Relaxed structures: Al3P2As

Films of Al3P2As were cut with (010) or (100) faces. Each has the bulk's composition, and bare surfaces. Indices refer to the conventional cell of the ordered crystal (Imm2). On the cubic axes of the simpler crystal in which P and As aren't told apart, (010) is of the type {110} and (100) is of the type {110}. The in-plane lattice was held at the bulk's, and all atoms relaxed.

The (100) surface of Al3P2As (Imm2), 11.8 Å film, relaxed in PBE (VASP):
36
Lattice="11.8344 0 0 0 5.5779 0 0 0 22.8729" pbc="T T F"
As 0 4.24 6.2
P 3.933 4.238 6.359
P 7.901 4.238 6.359
Al 2.006 3.088 6.993
Al 9.829 3.088 6.993
Al 5.917 3.168 6.963
Al 0 5.519 8.337
Al 3.89 5.444 8.402
Al 7.944 5.444 8.402
P 1.972 1.29 8.51
As 5.917 1.282 8.487
P 9.862 1.29 8.51
As 0 4.109 10.397
P 3.931 4.107 10.418
P 7.904 4.107 10.418
Al 2.019 2.664 10.488
Al 9.815 2.664 10.488
Al 5.917 2.77 10.484
Al 3.898 5.453 12.385
Al 7.936 5.453 12.385
Al 0 5.559 12.389
P 1.986 1.318 12.455
As 5.917 1.32 12.476
P 9.848 1.318 12.455
As 0 4.071 14.386
P 3.945 4.079 14.363
P 7.889 4.079 14.363
Al 2.027 2.655 14.471
Al 5.917 2.73 14.536
Al 9.807 2.655 14.471
Al 3.912 0.299 15.88
Al 7.923 0.299 15.88
Al 0 0.379 15.91
P 1.984 1.449 16.514
P 9.85 1.449 16.514
As 5.917 1.451 16.673
